La3ScLu4S12 (Pm)

This crystal was modelled from LaLuO3 (Pnma) by replacing O by S, then replacing 25% of the La by Sc in an ordered pattern.

How was it computed?
The geometry is from r2SCAN (VASP, 500 eV cutoff) under symmetry constraints. Single-point runs followed with the hybrid HSE06 (VASP). Values from PBEsol (GPAW) follow a separate relaxation.

Computing times, on virtual CPUs of a shared Intel Xeon server
Method | k-points | One run
r2SCAN (VASP) | 3×2×3 | not given
PBEsol (GPAW) | 3×2×3 | 17 min on 8 CPUs
HSE06 (VASP) | 2×1×2 | not given
One run is the wall time to compute the 20-atom cell from scratch, at fixed geometry with those k-points, plus any analysis of its bands, orbitals and charges, which differs between methods.

The formation energy's elemental references include the S8 molecule.

Where are the atoms?
The crystal is monoclinic, Pm (No. 6), with a = 6.627 Å, b = 9.855 Å, c = 7.235 Å, β = 90.7°. Its sites are S 1a (0.365, 0, 0.416), 1b (0.629, 1/2, 0.549), 1b (0.869, 1/2, 0.038), 1a (0.179, 0, 0.956), 2c (0.315, 0.323, 0.195), 2c (0.669, 0.170, 0.828), 2c (0.811, 0.172, 0.305), 2c (0.172, 0.308, 0.685); Sc 1a (0.549, 0, 0.089); La 1b (0.460, 1/2, 0.913), 1b (0.034, 1/2, 0.407), 1a (0.981, 0, 0.595); Lu 2c (0.001, 0.244, 0.004), 2c (1/2, 0.245, 0.500).

What does the calculation predict?
Property | Method and value
Band gap (eV) | r2SCAN gives 2.30, HSE06 gives 3.06, PBEsol gives 1.79
Formation energy (eV/atom) | r2SCAN gives −2.368, PBEsol gives −2.096
Volume per atom (Å³) | r2SCAN gives 23.63, PBEsol gives 22.72
Harmonic-mean electron mass (m_e) | r2SCAN gives 2.712, PBEsol gives 2.234

In r2SCAN the gap is indirect; the valence edge is mainly S p; the conduction edge is mainly Sc d.

What is known of its stability?
At 0 K, the machine-learned potential PET-OMAD-S finds a vibration that is very soft or unstable. Its r2SCAN energy of mixing from LaLuS3 and ScLuS3 in the Pnma structure is +11 meV/atom.